Relaxed structures: LaAl

In LaAl, one Al atom in 16 (10-fold site) was replaced by Ga, Cd or Sn. All runs used one cell of 32 atoms, in which the atoms and the lattice relaxed.

LaAl (Cmcm), relaxed in HISS:
{"group": "Cmcm", "cell": {"a": 9.439, "b": 7.793, "c": 5.836}, "sites": [["Al", "4a", 0, 0, 0], ["Al", "4c", 0, 0.2989, 0.25], ["La", "8g", 0.1763, 0.3395, 0.75]]}

Ga substituting for Al (10-fold site) in LaAl (Cmcm), 1 in 16, relaxed in r2SCAN:
{"group": "Fmm2", "cell": {"a": 11.523, "b": 18.896, "c": 15.562}, "sites": [["Al", "4a", 0, 0, 0.9746], ["Al", "8b", 0.25, 0.25, 0.0254], ["Al", "8c", 0, 0.2496, 0.2243], ["Al", "8d", 0.1243, 0, 0.6249], ["Al", "8d", 0.1253, 0, 0.1251], ["Al", "8d", 0.2496, 0, 0.7756], ["Al", "16e", 0.1249, 0.2496, 0.375], ["Ga", "4a", 0, 0, 0.4738], ["La", "8c", 0, 0.0882, 0.2943], ["La", "8c", 0, 0.0889, 0.7934], ["La", "8c", 0, 0.1601, 0.5426], ["La", "8c", 0, 0.1616, 0.0435], ["La", "16e", 0.2494, 0.1613, 0.7064], ["La", "16e", 0.2494, 0.0883, 0.4569]]}

Ga substituting for Al (10-fold site) in LaAl (Cmcm), 1 in 16, relaxed in PBEsol:
{"group": "Fmm2", "cell": {"a": 11.297, "b": 18.729, "c": 15.34}, "sites": [["Al", "4a", 0, 0, 0.9713], ["Al", "8b", 0.25, 0.25, 0.0286], ["Al", "8c", 0, 0.2495, 0.2211], ["Al", "8d", 0.1244, 0, 0.6249], ["Al", "8d", 0.1253, 0, 0.1251], ["Al", "8d", 0.2493, 0, 0.7787], ["Al", "16e", 0.125, 0.2497, 0.3749], ["Ga", "4a", 0, 0, 0.4713], ["La", "8c", 0, 0.089, 0.2926], ["La", "8c", 0, 0.0901, 0.7913], ["La", "8c", 0, 0.1592, 0.5407], ["La", "8c", 0, 0.1605, 0.0414], ["La", "16e", 0.2492, 0.0893, 0.4588], ["La", "16e", 0.2493, 0.1602, 0.7084]]}

Ga substituting for Al (10-fold site) in LaAl (Cmcm), 1 in 16, relaxed in HSE06:
{"group": "Fmm2", "cell": {"a": 11.624, "b": 18.842, "c": 15.552}, "sites": [["Al", "4a", 0, 0, 0.9747], ["Al", "8b", 0.25, 0.25, 0.0253], ["Al", "8c", 0, 0.2497, 0.2244], ["Al", "8d", 0.1244, 0, 0.625], ["Al", "8d", 0.1253, 0, 0.1251], ["Al", "8d", 0.2497, 0, 0.7756], ["Al", "16e", 0.1249, 0.2497, 0.375], ["Ga", "4a", 0, 0, 0.4737], ["La", "8c", 0, 0.0881, 0.2948], ["La", "8c", 0, 0.0886, 0.794], ["La", "8c", 0, 0.1604, 0.5434], ["La", "8c", 0, 0.1618, 0.0441], ["La", "16e", 0.2494, 0.0882, 0.4563], ["La", "16e", 0.2495, 0.1615, 0.7058]]}

Ga substituting for Al (10-fold site) in LaAl (Cmcm), 1 in 16, relaxed in HISS:
{"group": "Fmm2", "cell": {"a": 11.661, "b": 18.839, "c": 15.577}, "sites": [["Al", "4a", 0, 0, 0.9757], ["Al", "8b", 0.25, 0.25, 0.0244], ["Al", "8c", 0, 0.2498, 0.2254], ["Al", "8d", 0.1243, 0, 0.6249], ["Al", "8d", 0.1254, 0, 0.1251], ["Al", "8d", 0.2497, 0, 0.7746], ["Al", "16e", 0.1249, 0.2496, 0.375], ["Ga", "4a", 0, 0, 0.4746], ["La", "8c", 0, 0.0878, 0.2955], ["La", "8c", 0, 0.0883, 0.7948], ["La", "8c", 0, 0.1605, 0.544], ["La", "8c", 0, 0.1621, 0.045], ["La", "16e", 0.2494, 0.0879, 0.4555], ["La", "16e", 0.2495, 0.1618, 0.7051]]}

Cd substituting for Al (10-fold site) in LaAl (Cmcm), 1 in 16, relaxed in r2SCAN:
{"group": "Fmm2", "cell": {"a": 11.562, "b": 18.97, "c": 15.598}, "sites": [["Al", "4a", 0, 0, 0.9749], ["Al", "8b", 0.25, 0.25, 0.0255], ["Al", "8c", 0, 0.2496, 0.7244], ["Al", "8d", 0.1248, 0, 0.1255], ["Al", "8d", 0.1273, 0, 0.6266], ["Al", "8d", 0.2493, 0, 0.2765], ["Al", "16e", 0.1249, 0.2499, 0.875], ["Cd", "4a", 0, 0, 0.4717], ["La", "8c", 0, 0.0884, 0.7935], ["La", "8c", 0, 0.0894, 0.2914], ["La", "8c", 0, 0.1614, 0.0435], ["La", "8c", 0, 0.1627, 0.5443], ["La", "16e", 0.247, 0.089, 0.9564], ["La", "16e", 0.2499, 0.1614, 0.2064]]}

Cd substituting for Al (10-fold site) in LaAl (Cmcm), 1 in 16, relaxed in PBEsol:
{"group": "Fmm2", "cell": {"a": 11.342, "b": 18.781, "c": 15.378}, "sites": [["Al", "4a", 0, 0, 0.9719], ["Al", "8b", 0.25, 0.25, 0.0284], ["Al", "8c", 0, 0.2496, 0.7215], ["Al", "8d", 0.1249, 0, 0.1253], ["Al", "8d", 0.1266, 0, 0.6265], ["Al", "8d", 0.2493, 0, 0.2792], ["Al", "16e", 0.125, 0.2499, 0.3751], ["Cd", "4a", 0, 0, 0.4689], ["La", "8c", 0, 0.0892, 0.7919], ["La", "8c", 0, 0.0901, 0.2897], ["La", "8c", 0, 0.1606, 0.0417], ["La", "8c", 0, 0.1618, 0.5427], ["La", "16e", 0.247, 0.0898, 0.9581], ["La", "16e", 0.2497, 0.1605, 0.2081]]}

Cd substituting for Al (10-fold site) in LaAl (Cmcm), 1 in 16, relaxed in HSE06:
{"group": "Fmm2", "cell": {"a": 11.654, "b": 18.939, "c": 15.576}, "sites": [["Al", "4a", 0, 0, 0.9747], ["Al", "8b", 0.25, 0.25, 0.0256], ["Al", "8c", 0, 0.2495, 0.7242], ["Al", "8d", 0.1248, 0, 0.1255], ["Al", "8d", 0.1277, 0, 0.6266], ["Al", "8d", 0.2493, 0, 0.2766], ["Al", "16e", 0.1249, 0.2497, 0.875], ["Cd", "4a", 0, 0, 0.4718], ["La", "8c", 0, 0.0883, 0.7937], ["La", "8c", 0, 0.0894, 0.2917], ["La", "8c", 0, 0.1614, 0.0439], ["La", "8c", 0, 0.1629, 0.5446], ["La", "16e", 0.2473, 0.0889, 0.9562], ["La", "16e", 0.25, 0.1614, 0.2061]]}

Cd substituting for Al (10-fold site) in LaAl (Cmcm), 1 in 16, relaxed in HISS:
{"group": "Fmm2", "cell": {"a": 11.682, "b": 18.932, "c": 15.616}, "sites": [["Al", "4a", 0, 0, 0.9756], ["Al", "8b", 0.25, 0.25, 0.0247], ["Al", "8c", 0, 0.2496, 0.7251], ["Al", "8d", 0.1248, 0, 0.1255], ["Al", "8d", 0.1278, 0, 0.6265], ["Al", "8d", 0.2493, 0, 0.2757], ["Al", "16e", 0.1249, 0.2498, 0.875], ["Cd", "4a", 0, 0, 0.4728], ["La", "8c", 0, 0.0879, 0.7944], ["La", "8c", 0, 0.089, 0.2924], ["La", "8c", 0, 0.1618, 0.0446], ["La", "8c", 0, 0.1632, 0.5452], ["La", "16e", 0.2473, 0.0885, 0.9555], ["La", "16e", 0.2498, 0.1618, 0.7054]]}

Sn substituting for Al (10-fold site) in LaAl (Cmcm), 1 in 16, relaxed in r2SCAN:
{"group": "Fmm2", "cell": {"a": 11.571, "b": 18.972, "c": 15.629}, "sites": [["Al", "4a", 0, 0, 0.9741], ["Al", "8b", 0.25, 0.25, 0.0259], ["Al", "8c", 0, 0.2496, 0.7248], ["Al", "8d", 0.1256, 0, 0.1242], ["Al", "8d", 0.1271, 0, 0.6283], ["Al", "8d", 0.2485, 0, 0.2769], ["Al", "16e", 0.1248, 0.2498, 0.3754], ["La", "8c", 0, 0.0888, 0.7924], ["La", "8c", 0, 0.0903, 0.2887], ["La", "8c", 0, 0.1615, 0.0429], ["La", "8c", 0, 0.162, 0.5445], ["La", "16e", 0.2473, 0.0896, 0.9571], ["La", "16e", 0.2498, 0.1608, 0.7072], ["Sn", "4a", 0, 0, 0.4699]]}

Sn substituting for Al (10-fold site) in LaAl (Cmcm), 1 in 16, relaxed in PBEsol:
{"group": "Fmm2", "cell": {"a": 11.316, "b": 18.829, "c": 15.396}, "sites": [["Al", "4a", 0, 0, 0.9708], ["Al", "8b", 0.25, 0.25, 0.0293], ["Al", "8c", 0, 0.2495, 0.7214], ["Al", "8d", 0.1253, 0, 0.1242], ["Al", "8d", 0.1268, 0, 0.6283], ["Al", "8d", 0.2485, 0, 0.2802], ["Al", "16e", 0.1249, 0.2497, 0.3753], ["La", "8c", 0, 0.09, 0.7905], ["La", "8c", 0, 0.0916, 0.2866], ["La", "8c", 0, 0.1601, 0.0406], ["La", "8c", 0, 0.1607, 0.5422], ["La", "16e", 0.2476, 0.0909, 0.9594], ["La", "16e", 0.25, 0.1596, 0.7093], ["Sn", "4a", 0, 0, 0.4667]]}

Sn substituting for Al (10-fold site) in LaAl (Cmcm), 1 in 16, relaxed in HSE06:
{"group": "Fmm2", "cell": {"a": 11.662, "b": 18.904, "c": 15.617}, "sites": [["Al", "4a", 0, 0, 0.9744], ["Al", "8b", 0.25, 0.25, 0.0256], ["Al", "8c", 0, 0.2496, 0.7249], ["Al", "8d", 0.1258, 0, 0.1241], ["Al", "8d", 0.1271, 0, 0.6283], ["Al", "8d", 0.2484, 0, 0.2767], ["Al", "16e", 0.1248, 0.2498, 0.3754], ["La", "8c", 0, 0.0886, 0.7933], ["La", "8c", 0, 0.0901, 0.2898], ["La", "8c", 0, 0.1616, 0.0436], ["La", "8c", 0, 0.1619, 0.5451], ["La", "16e", 0.2479, 0.0894, 0.9562], ["La", "16e", 0.2497, 0.1609, 0.7064], ["Sn", "4a", 0, 0, 0.4708]]}

Sn substituting for Al (10-fold site) in LaAl (Cmcm), 1 in 16, relaxed in HISS:
{"group": "Fmm2", "cell": {"a": 11.705, "b": 18.892, "c": 15.645}, "sites": [["Al", "4a", 0, 0, 0.9754], ["Al", "8b", 0.25, 0.25, 0.0246], ["Al", "8c", 0, 0.2497, 0.7258], ["Al", "8d", 0.1259, 0, 0.1242], ["Al", "8d", 0.127, 0, 0.6282], ["Al", "8d", 0.2484, 0, 0.2758], ["Al", "16e", 0.1247, 0.2498, 0.3753], ["La", "8c", 0, 0.0883, 0.7941], ["La", "8c", 0, 0.0897, 0.2909], ["La", "8c", 0, 0.1619, 0.0445], ["La", "8c", 0, 0.1622, 0.5458], ["La", "16e", 0.2479, 0.0891, 0.9554], ["La", "16e", 0.2496, 0.1612, 0.7055], ["Sn", "4a", 0, 0, 0.472]]}
